Relaxed structures: Hf3Rh2Cu

In Hf3Rh2Cu, a fraction x of the Hf atoms was replaced by Zr. Every composition used one cell of 12 atoms with 6 of these sites, and the atoms and the lattice relaxed.

Hf3Rh2Cu (P4/mmm), relaxed in r2SCAN+rVV10 (our DFT code):
{"group": "P4/mmm", "cell": {"a": 3.25, "c": 9.571}, "sites": [["Cu", "1d", 0.5, 0.5, 0.5], ["Hf", "1a", 0, 0, 0], ["Hf", "2g", 0, 0, 0.3347], ["Rh", "2h", 0.5, 0.5, 0.1665]]}

Hf3Rh2Cu (P4/mmm), relaxed in OFR2 (VASP):
{"group": "P4/mmm", "cell": {"a": 3.246, "c": 9.51}, "sites": [["Cu", "1d", 0.5, 0.5, 0.5], ["Hf", "1a", 0, 0, 0], ["Hf", "2g", 0, 0, 0.3343], ["Rh", "2h", 0.5, 0.5, 0.1668]]}

Hf5ZrRh4Cu2 (I4/mmm), relaxed in PBEsol (our DFT code):
{"group": "I4/mmm", "cell": {"a": 4.607, "c": 18.97}, "sites": [["Cu", "4d", 0, 0.5, 0.25], ["Hf", "2b", 0, 0, 0.5], ["Hf", "4e", 0, 0, 0.1674], ["Hf", "4e", 0, 0, 0.333], ["Rh", "8g", 0, 0.5, 0.0845], ["Zr", "2a", 0, 0, 0]]}

Hf5ZrRh4Cu2 (I4/mmm), relaxed in r2SCAN+rVV10 (our DFT code):
{"group": "I4/mmm", "cell": {"a": 4.606, "c": 19.149}, "sites": [["Cu", "4d", 0, 0.5, 0.25], ["Hf", "2b", 0, 0, 0.5], ["Hf", "4e", 0, 0, 0.1678], ["Hf", "4e", 0, 0, 0.3326], ["Rh", "8g", 0, 0.5, 0.0844], ["Zr", "2a", 0, 0, 0]]}

Hf5ZrRh4Cu2 (I4/mmm), relaxed in OFR2 (VASP):
{"group": "I4/mmm", "cell": {"a": 4.601, "c": 19.031}, "sites": [["Cu", "4d", 0, 0.5, 0.25], ["Hf", "2b", 0, 0, 0.5], ["Hf", "4e", 0, 0, 0.1676], ["Hf", "4e", 0, 0, 0.3329], ["Rh", "8g", 0, 0.5, 0.0848], ["Zr", "2a", 0, 0, 0]]}

Hf3Zr3Rh4Cu2 (I4/mmm), relaxed in PBEsol (our DFT code):
{"group": "I4/mmm", "cell": {"a": 4.624, "c": 18.971}, "sites": [["Cu", "4d", 0, 0.5, 0.25], ["Hf", "2b", 0, 0, 0.5], ["Hf", "4e", 0, 0, 0.1664], ["Rh", "8g", 0, 0.5, 0.0834], ["Zr", "2a", 0, 0, 0], ["Zr", "4e", 0, 0, 0.3324]]}

Hf3Zr3Rh4Cu2 (I4/mmm), relaxed in r2SCAN+rVV10 (our DFT code):
{"group": "I4/mmm", "cell": {"a": 4.627, "c": 19.168}, "sites": [["Cu", "4d", 0, 0.5, 0.25], ["Hf", "2b", 0, 0, 0.5], ["Hf", "4e", 0, 0, 0.1665], ["Rh", "8g", 0, 0.5, 0.0832], ["Zr", "2a", 0, 0, 0], ["Zr", "4e", 0, 0, 0.3319]]}

Hf3Zr3Rh4Cu2 (I4/mmm), relaxed in OFR2 (VASP):
{"group": "I4/mmm", "cell": {"a": 4.622, "c": 19.061}, "sites": [["Cu", "4d", 0, 0.5, 0.25], ["Hf", "2b", 0, 0, 0.5], ["Hf", "4e", 0, 0, 0.1662], ["Rh", "8g", 0, 0.5, 0.0833], ["Zr", "2a", 0, 0, 0], ["Zr", "4e", 0, 0, 0.332]]}

Hf3Zr3Rh4Cu2 (I4/mmm), relaxed in HSE06 (our DFT code):
{"group": "I4/mmm", "cell": {"a": 4.633, "c": 19.351}, "sites": [["Cu", "4d", 0, 0.5, 0.25], ["Hf", "2b", 0, 0, 0.5], ["Hf", "4e", 0, 0, 0.1659], ["Rh", "8g", 0, 0.5, 0.0819], ["Zr", "2a", 0, 0, 0], ["Zr", "4e", 0, 0, 0.3325]]}

HfZr5Rh4Cu2 (I4mm), relaxed in PBEsol (our DFT code):
{"group": "I4mm", "cell": {"a": 4.648, "c": 18.909}, "sites": [["Cu", "4b", 0, 0.5, 0.2525], ["Hf", "2a", 0, 0, 0.8332], ["Rh", "4b", 0, 0.5, 0.0829], ["Rh", "4b", 0, 0.5, 0.415], ["Zr", "2a", 0, 0, 0.1663], ["Zr", "2a", 0, 0, 0.3325], ["Zr", "2a", 0, 0, 0.5001], ["Zr", "2a", 0, 0, 0.6672], ["Zr", "2a", 0, 0, 0.9999]]}

HfZr5Rh4Cu2 (I4mm), relaxed in r2SCAN+rVV10 (our DFT code):
{"group": "I4mm", "cell": {"a": 4.65, "c": 19.168}, "sites": [["Cu", "4b", 0, 0.5, 0.2532], ["Hf", "2a", 0, 0, 0.8329], ["Rh", "4b", 0, 0.5, 0.0822], ["Rh", "4b", 0, 0.5, 0.415], ["Zr", "2a", 0, 0, 0.1664], ["Zr", "2a", 0, 0, 0.3321], ["Zr", "2a", 0, 0, 0.5002], ["Zr", "2a", 0, 0, 0.6678], ["Zr", "2a", 0, 0, 0.9997]]}

HfZr5Rh4Cu2 (I4mm), relaxed in OFR2 (VASP):
{"group": "I4mm", "cell": {"a": 4.648, "c": 19.054}, "sites": [["Cu", "4b", 0, 0.5, 0.2532], ["Hf", "2a", 0, 0, 0.8333], ["Rh", "4b", 0, 0.5, 0.0825], ["Rh", "4b", 0, 0.5, 0.4146], ["Zr", "2a", 0, 0, 0.1663], ["Zr", "2a", 0, 0, 0.3322], ["Zr", "2a", 0, 0, 0.5001], ["Zr", "2a", 0, 0, 0.6676], ["Zr", "2a", 0, 0, 0.9998]]}

Zr3Rh2Cu (P4/mmm), relaxed in PBEsol (our DFT code):
{"group": "P4/mmm", "cell": {"a": 3.297, "c": 9.429}, "sites": [["Cu", "1d", 0.5, 0.5, 0.5], ["Rh", "2h", 0.5, 0.5, 0.1671], ["Zr", "1a", 0, 0, 0], ["Zr", "2g", 0, 0, 0.3336]]}

Zr3Rh2Cu (P4/mmm), relaxed in r2SCAN+rVV10 (our DFT code):
{"group": "P4/mmm", "cell": {"a": 3.298, "c": 9.568}, "sites": [["Cu", "1d", 0.5, 0.5, 0.5], ["Rh", "2h", 0.5, 0.5, 0.1662], ["Zr", "1a", 0, 0, 0], ["Zr", "2g", 0, 0, 0.3343]]}

Zr3Rh2Cu (P4/mmm), relaxed in OFR2 (VASP):
{"group": "P4/mmm", "cell": {"a": 3.298, "c": 9.507}, "sites": [["Cu", "1d", 0.5, 0.5, 0.5], ["Rh", "2h", 0.5, 0.5, 0.1667], ["Zr", "1a", 0, 0, 0], ["Zr", "2g", 0, 0, 0.3339]]}
